Relaxed structures: GaAl2P2Sb

A uniaxial stress strained GaAl2P2Sb along [001]. Positive strain is tensile. Indices refer to the conventional cell of the ordered crystal (I-4m2). The atoms and the rest of the lattice relaxed, so that the only stress is the imposed one.

GaAl2P2Sb (I-4m2), relaxed in vdW-DF-cx (SIESTA):
{"group": "I-4m2", "cell": {"a": 4.057, "c": 17.254}, "sites": [["Al", "4e", 0, 0, 0.346], ["Ga", "2a", 0, 0, 0], ["P", "4f", 0, 0.5, 0.0776], ["Sb", "2d", 0, 0.5, 0.75]]}

GaAl2P2Sb (I-4m2), -1.2% uniaxial strain along [001], relaxed in r2SCAN (VASP):
{"group": "I-4m2", "cell": {"a": 4.042, "c": 16.933}, "sites": [["Al", "4e", 0, 0, 0.3466], ["Ga", "2a", 0, 0, 0], ["P", "4f", 0, 0.5, 0.0772], ["Sb", "2d", 0, 0.5, 0.75]]}

GaAl2P2Sb (I-4m2), -1.2% uniaxial strain along [001], relaxed in PBEsol (Quantum ESPRESSO):
{"group": "I-4m2", "cell": {"a": 4.032, "c": 16.87}, "sites": [["Al", "4e", 0, 0, 0.3466], ["Ga", "2a", 0, 0, 0], ["P", "4f", 0, 0.5, 0.077], ["Sb", "2d", 0, 0.5, 0.75]]}

GaAl2P2Sb (I-4m2), -1.2% uniaxial strain along [001], relaxed in rSCAN (VASP):
{"group": "I-4m2", "cell": {"a": 4.042, "c": 16.918}, "sites": [["Al", "4e", 0, 0, 0.3466], ["Ga", "2a", 0, 0, 0], ["P", "4f", 0, 0.5, 0.0772], ["Sb", "2d", 0, 0.5, 0.75]]}

GaAl2P2Sb (I-4m2), -1.2% uniaxial strain along [001], relaxed in vdW-DF-cx (SIESTA):
{"group": "I-4m2", "cell": {"a": 4.073, "c": 17.048}, "sites": [["Al", "4e", 0, 0, 0.3461], ["Ga", "2a", 0, 0, 0], ["P", "4f", 0, 0.5, 0.0775], ["Sb", "2d", 0, 0.5, 0.75]]}

GaAl2P2Sb (I-4m2), -2.4% uniaxial strain along [001], relaxed in r2SCAN (VASP):
{"group": "I-4m2", "cell": {"a": 4.058, "c": 16.728}, "sites": [["Al", "4e", 0, 0, 0.3468], ["Ga", "2a", 0, 0, 0], ["P", "4f", 0, 0.5, 0.0771], ["Sb", "2d", 0, 0.5, 0.75]]}

GaAl2P2Sb (I-4m2), -2.4% uniaxial strain along [001], relaxed in PBEsol (Quantum ESPRESSO):
{"group": "I-4m2", "cell": {"a": 4.049, "c": 16.665}, "sites": [["Al", "4e", 0, 0, 0.3467], ["Ga", "2a", 0, 0, 0], ["P", "4f", 0, 0.5, 0.0769], ["Sb", "2d", 0, 0.5, 0.75]]}

GaAl2P2Sb (I-4m2), -2.4% uniaxial strain along [001], relaxed in rSCAN (VASP):
{"group": "I-4m2", "cell": {"a": 4.057, "c": 16.713}, "sites": [["Al", "4e", 0, 0, 0.3467], ["Ga", "2a", 0, 0, 0], ["P", "4f", 0, 0.5, 0.0772], ["Sb", "2d", 0, 0.5, 0.75]]}

GaAl2P2Sb (I-4m2), -2.4% uniaxial strain along [001], relaxed in vdW-DF-cx (SIESTA):
{"group": "I-4m2", "cell": {"a": 4.09, "c": 16.841}, "sites": [["Al", "4e", 0, 0, 0.3463], ["Ga", "2a", 0, 0, 0], ["P", "4f", 0, 0.5, 0.0775], ["Sb", "2d", 0, 0.5, 0.75]]}

GaAl2P2Sb (I-4m2), -3.6% uniaxial strain along [001], relaxed in r2SCAN (VASP):
{"group": "I-4m2", "cell": {"a": 4.075, "c": 16.522}, "sites": [["Al", "4e", 0, 0, 0.3469], ["Ga", "2a", 0, 0, 0], ["P", "4f", 0, 0.5, 0.077], ["Sb", "2d", 0, 0.5, 0.75]]}

GaAl2P2Sb (I-4m2), -3.6% uniaxial strain along [001], relaxed in PBEsol (Quantum ESPRESSO):
{"group": "I-4m2", "cell": {"a": 4.066, "c": 16.46}, "sites": [["Al", "4e", 0, 0, 0.3469], ["Ga", "2a", 0, 0, 0], ["P", "4f", 0, 0.5, 0.0768], ["Sb", "2d", 0, 0.5, 0.75]]}

GaAl2P2Sb (I-4m2), -3.6% uniaxial strain along [001], relaxed in rSCAN (VASP):
{"group": "I-4m2", "cell": {"a": 4.074, "c": 16.507}, "sites": [["Al", "4e", 0, 0, 0.3469], ["Ga", "2a", 0, 0, 0], ["P", "4f", 0, 0.5, 0.0771], ["Sb", "2d", 0, 0.5, 0.75]]}

GaAl2P2Sb (I-4m2), -3.6% uniaxial strain along [001], relaxed in vdW-DF-cx (SIESTA):
{"group": "I-4m2", "cell": {"a": 4.108, "c": 16.634}, "sites": [["Al", "4e", 0, 0, 0.3465], ["Ga", "2a", 0, 0, 0], ["P", "4f", 0, 0.5, 0.0774], ["Sb", "2d", 0, 0.5, 0.75]]}

GaAl2P2Sb (I-4m2), -3.6% uniaxial strain along [001], other dimensions held, relaxed in r2SCAN (VASP):
{"group": "I-4m2", "cell": {"a": 4.027, "c": 16.522}, "sites": [["Al", "4e", 0, 0, 0.347], ["Ga", "2a", 0, 0, 0], ["P", "4f", 0, 0.5, 0.077], ["Sb", "2d", 0, 0.5, 0.75]]}

GaAl2P2Sb (I-4m2), -3.6% uniaxial strain along [001], other dimensions held, relaxed in PBEsol (Quantum ESPRESSO):
{"group": "I-4m2", "cell": {"a": 4.016, "c": 16.46}, "sites": [["Al", "4e", 0, 0, 0.347], ["Ga", "2a", 0, 0, 0], ["P", "4f", 0, 0.5, 0.0768], ["Sb", "2d", 0, 0.5, 0.75]]}

GaAl2P2Sb (I-4m2), -3.6% uniaxial strain along [001], other dimensions held, relaxed in rSCAN (VASP):
{"group": "I-4m2", "cell": {"a": 4.026, "c": 16.507}, "sites": [["Al", "4e", 0, 0, 0.347], ["Ga", "2a", 0, 0, 0], ["P", "4f", 0, 0.5, 0.077], ["Sb", "2d", 0, 0.5, 0.75]]}

GaAl2P2Sb (I-4m2), -3.6% uniaxial strain along [001], other dimensions held, relaxed in vdW-DF-cx (SIESTA):
{"group": "I-4m2", "cell": {"a": 4.057, "c": 16.634}, "sites": [["Al", "4e", 0, 0, 0.3466], ["Ga", "2a", 0, 0, 0], ["P", "4f", 0, 0.5, 0.0773], ["Sb", "2d", 0, 0.5, 0.75]]}
